Relaxed structures: Zn2HfO4

In Zn2HfO4, one Zn atom in 8 (4-fold site) was replaced by B, Cd or Sb. All runs used one cell of 28 atoms, in which the atoms and the lattice relaxed.

B substituting for Zn (4-fold site) in Zn2HfO4 (Imma), 1 in 8, relaxed in r2SCAN (VASP):
28
Lattice="-5.744 0 0 0 -6.2921 0 0 0 8.6778" pbc="T T T"
O -4.228 -1.573 0.015
O -1.516 -1.573 0.015
Hf -2.872 -6.287 0.161
Hf -2.872 -3.151 0.161
Zn 0 -1.573 1.269
O 0 -6.129 2.223
Zn -4.219 -4.719 2.187
Zn -1.525 -4.719 2.187
O 0 -3.309 2.223
O -2.872 -2.752 2.254
O -2.872 -0.394 2.254
B -2.872 -1.573 3.104
O -4.217 -1.573 4.046
O -1.527 -1.573 4.046
Hf 0 -3.132 4.245
Hf 0 -0.014 4.245
O -4.405 -4.719 4.326
O -1.339 -4.719 4.326
Zn -2.872 -4.719 5.668
O 0 -2.998 6.276
O 0 -0.148 6.276
Zn -4.292 -1.573 6.584
Zn -1.452 -1.573 6.584
O -2.872 -3.055 6.74
O -2.872 -0.091 6.74
Zn 0 -4.719 7.364
O -4.24 -4.719 8.646
O -1.504 -4.719 8.646

B substituting for Zn (4-fold site) in Zn2HfO4 (Imma), 1 in 8, relaxed in PBEsol (VASP):
28
Lattice="-5.7272 0 0 0 -6.2727 0 0 0 8.6885" pbc="T T T"
O -4.22 -1.568 0.016
O -1.507 -1.568 0.016
Hf -2.864 -6.268 0.166
Hf -2.864 -3.141 0.166
Zn 0 -1.568 1.276
O 0 -6.11 2.225
Zn -4.208 -4.705 2.19
Zn -1.519 -4.705 2.19
O 0 -3.299 2.225
O -2.864 -2.746 2.245
O -2.864 -0.391 2.245
B -2.864 -1.568 3.114
O -4.197 -1.568 4.033
O -1.531 -1.568 4.033
Hf 0 -3.121 4.249
Hf 0 -0.015 4.249
O -4.388 -4.705 4.334
O -1.339 -4.705 4.334
Zn -2.864 -4.705 5.683
O 0 -2.992 6.283
O 0 -0.145 6.283
Zn -4.282 -1.568 6.599
Zn -1.445 -1.568 6.599
O -2.864 -3.046 6.752
O -2.864 -0.09 6.752
Zn 0 -4.705 7.371
O -4.228 -4.705 8.659
O -1.499 -4.705 8.659

Cd substituting for Zn (4-fold site) in Zn2HfO4 (Imma), 1 in 8, relaxed in r2SCAN (VASP):
28
Lattice="-6.03 0 0 0 -6.3043 0 0 0 8.8593" pbc="T T T"
O -4.392 -1.576 0.037
O -1.638 -1.576 0.037
Zn 0 -1.576 1.232
O -3.015 -6.075 1.988
O -3.015 -3.382 1.988
Zn -4.553 -4.728 2.184
Zn -1.477 -4.728 2.184
O 0 -6.216 2.383
O 0 -3.24 2.383
Cd -3.015 -1.576 3.152
Hf 0 -6.293 4.48
O -4.644 -4.728 4.476
O -1.386 -4.728 4.476
Hf 0 -3.163 4.48
O -4.704 -1.576 4.52
O -1.326 -1.576 4.52
Zn -3.015 -4.728 5.671
O 0 -3.054 6.541
O 0 -0.099 6.541
Zn -4.531 -1.576 6.659
Zn -1.499 -1.576 6.659
O -3.015 -3.039 6.753
O -3.015 -0.113 6.753
Zn 0 -4.728 7.616
Hf -3.015 -6.293 8.811
O -4.4 -4.728 8.779
O -1.63 -4.728 8.779
Hf -3.015 -3.163 8.811

Cd substituting for Zn (4-fold site) in Zn2HfO4 (Imma), 1 in 8, relaxed in PBEsol (VASP):
28
Lattice="-6.0126 0 0 0 -6.2884 0 0 0 8.8568" pbc="T T T"
O -4.382 -1.572 0.044
O -1.63 -1.572 0.044
Zn 0 -1.572 1.237
O -3.006 -6.058 1.991
O -3.006 -3.374 1.991
Zn -4.543 -4.716 2.18
Zn -1.47 -4.716 2.18
O 0 -6.199 2.379
O 0 -3.233 2.379
Cd -3.006 -1.572 3.144
Hf 0 -6.277 4.477
O -4.63 -4.716 4.483
O -1.383 -4.716 4.483
Hf 0 -3.155 4.477
O -4.685 -1.572 4.511
O -1.327 -1.572 4.511
Zn -3.006 -4.716 5.674
O 0 -3.042 6.541
O 0 -0.102 6.541
O -3.006 -3.031 6.75
Zn -4.519 -1.572 6.662
Zn -1.494 -1.572 6.662
O -3.006 -0.114 6.75
Zn 0 -4.716 7.604
Hf -3.006 -6.278 8.808
O -4.389 -4.716 8.77
O -1.624 -4.716 8.77
Hf -3.006 -3.154 8.808

Sb substituting for Zn (4-fold site) in Zn2HfO4 (Imma), 1 in 8, spin-polarized, relaxed in r2SCAN (VASP):
28
Lattice="-5.9735 0 0 0 -6.3007 0 0 0 9.1593" pbc="T T T"
O -4.352 -1.575 0.068
O -1.621 -1.575 0.068
Zn 0 -1.575 1.388
O -2.987 -6.03 1.947
O -2.987 -3.421 1.947
Zn -4.55 -4.726 2.218
Zn -1.423 -4.726 2.218
O 0 -6.186 2.553
O 0 -3.265 2.553
Sb -2.987 -1.575 2.97
Hf 0 -6.293 4.683
O -4.588 -4.726 4.674
O -1.386 -4.726 4.674
Hf 0 -3.158 4.683
O -4.648 -1.575 4.792
O -1.325 -1.575 4.792
Zn -2.987 -4.726 5.871
O 0 -3.074 6.764
O 0 -0.077 6.764
Zn -4.5 -1.575 6.864
Zn -1.473 -1.575 6.864
O -2.987 -3.045 7.007
O -2.987 -0.105 7.007
Zn 0 -4.726 7.847
Hf -2.987 -6.287 9.027
Hf -2.987 -3.164 9.027
O -4.372 -4.726 9.06
O -1.602 -4.726 9.06

Sb substituting for Zn (4-fold site) in Zn2HfO4 (Imma), 1 in 8, spin-polarized, relaxed in PBEsol (VASP):
28
Lattice="-5.9592 0 0 0 -6.298 0 0 0 9.1269" pbc="T T T"
O -4.342 -1.574 0.083
O -1.617 -1.574 0.083
Zn 0 -1.574 1.386
O -2.98 -6.023 1.952
O -2.98 -3.423 1.952
Zn -4.547 -4.723 2.18
Zn -1.412 -4.723 2.18
O 0 -6.181 2.542
O 0 -3.266 2.542
Sb -2.98 -1.574 2.988
Hf 0 -6.284 4.66
O -4.58 -4.723 4.68
O -1.379 -4.723 4.68
Hf 0 -3.163 4.66
O -4.626 -1.574 4.736
O -1.333 -1.574 4.736
Zn -2.98 -4.723 5.864
O 0 -3.061 6.742
O 0 -0.088 6.742
Zn -4.49 -1.574 6.845
Zn -1.469 -1.574 6.845
O -2.98 -3.039 6.978
O -2.98 -0.11 6.978
Zn 0 -4.723 7.811
Hf -2.98 -6.29 9.001
O -4.363 -4.723 9.028
O -1.596 -4.723 9.028
Hf -2.98 -3.157 9.001
